Computed properties of MoZrN2 (P4/mmm)

This crystal was built from HfZrN2 (P4/mmm; itself made from ZrN by substitution) by replacing Hf by Mo.

The geometry is from PBEsol (VASP, 520 eV cutoff) under symmetry constraints. Values from the machine-learned potential PET-OMat-S, revTPSS (VASP) and RPBE (Quantum ESPRESSO) follow a separate relaxation.

Computing times, on virtual CPUs of a shared server
Method | k-points | One run
PBEsol (VASP) | 11×11×8 | not given
RPBE (Quantum ESPRESSO) | 11×11×8 | 62 s on 1 CPU
revTPSS (VASP) | 11×11×8 | not given
PET-OMat-S | n/a | under 1 s on 1 CPU
One run is the wall time to compute the 4-atom cell from scratch, at fixed geometry with those k-points, plus any analysis of its bands, orbitals and charges, which differs between methods.

A machine-learned potential finds that this structure, once disturbed, distorts and gains at least 70 meV per atom. PBEsol: This metal's shear constants change too much with the k-mesh or smearing to give. The Fermi velocity is from interpolated bands, which at times puts it 10 to 20% too low. The density of states is a broadened average over interpolated bands, and can be 20% or more from the value at the Fermi level itself.

{"space_group": "P4/mmm (No. 123)", "abc_angstrom": [3.125, 3.125, 4.434], "angles": [90, 90, 90], "sites": [["N", "1a", 0, 0, 0], ["N", "1d", 0.5, 0.5, 0.5], ["Zr", "1b", 0, 0, 0.5], ["Mo", "1c", 0.5, 0.5, 0]]}

Property | PBEsol | PET-OMat-S | revTPSS | RPBE
Formation energy (eV/atom) | −1.107 | −0.963 | −0.972 | −0.732
Volume per atom (Å³) | 10.82 | 11.11 | 11.05 | 11.26
Bulk modulus (GPa) | 306 | 272 | n/a | n/a
Density of states at E_F (states/eV per atom) | 0.61 | n/a | 0.62 | 0.66
Highest phonon at Γ (cm⁻¹) | 515 | 474 | n/a | n/a
Mean Fermi velocity (10⁵ m/s) | 5.1 | n/a | 4.9 | 4.7

It has no band gap in PBEsol, and the states at the Fermi level are mainly Mo d.

At 0 K, PBEsol finds it unstable, with imaginary vibration at the zone centre (down to 120i cm⁻¹).